W3Ti2SiC6 (P-62m)

W3Ti2SiC6 was modelled from WSiC2 (P3m1; itself made from SiC by substitution) by replacing 66.7% of the Si by Ti in an ordered pattern.

Method
Structure relaxed by r2SCAN in the program VASP. Relaxed separately: PBEsol (VASP) and the machine-learned potential MACE-MPA-0.

Computing times, on virtual CPUs of a shared server
Method | k-points | One run
r2SCAN (VASP) | 7×7×6 | not given
r2SCAN (GPAW) | 7×7×6 | 7.6 min on 8 CPUs
PBEsol (VASP) | 7×7×6 | not given
rSCAN (VASP) | 7×7×6 | not given
MACE-MPA-0 | n/a | under 1 s on 1 CPU
One run is the wall time to compute the 12-atom cell from scratch, at fixed geometry with those k-points, plus any analysis of its bands, orbitals and charges, which differs between methods.

The cell's proportions changed by 50% as it relaxed. The density of states is a broadened average over interpolated bands, and can be 20% or more from the value at the Fermi level itself. The formation energy's elemental references include diamond-cubic C.

Structure
The crystal is hexagonal (P-62m). Its primitive cell in extended XYZ format, in Å:
12
Lattice="0 6.1395 0 5.3169 -3.0697 0 0 0 -4.296" pbc="T T T"
C 0 2.046 -0.268
C 3.545 2.046 -0.268
C 1.772 -1.023 -0.268
C 3.545 3.922 -2.416
C 1.92 1.109 -2.416
C 5.169 1.109 -2.416
Ti 0 2.046 -2.416
Ti 1.772 -1.023 -2.416
Si 3.545 2.046 -2.416
W 3.545 4.081 -0.268
W 1.783 1.029 -0.268
W 5.306 1.029 -0.268

Properties
Method | Formation energy (eV/atom) | Volume per atom (Å³) | Bulk modulus (GPa) | Density of states within 0.4 eV of E_F (states/eV per atom)
r2SCAN | −0.193 | 11.69 | n/a | 0.36
PBEsol | −0.119 | 11.53 | n/a | 0.37
MACE-MPA-0 | −0.055 | 11.73 | 216 | n/a

It has no band gap in r2SCAN, and the states at the Fermi level are mainly W d and Ti d.

Stability
At 0 K, MACE-MPA-0 finds it unstable, with imaginary vibration at the zone centre (down to 216i cm⁻¹).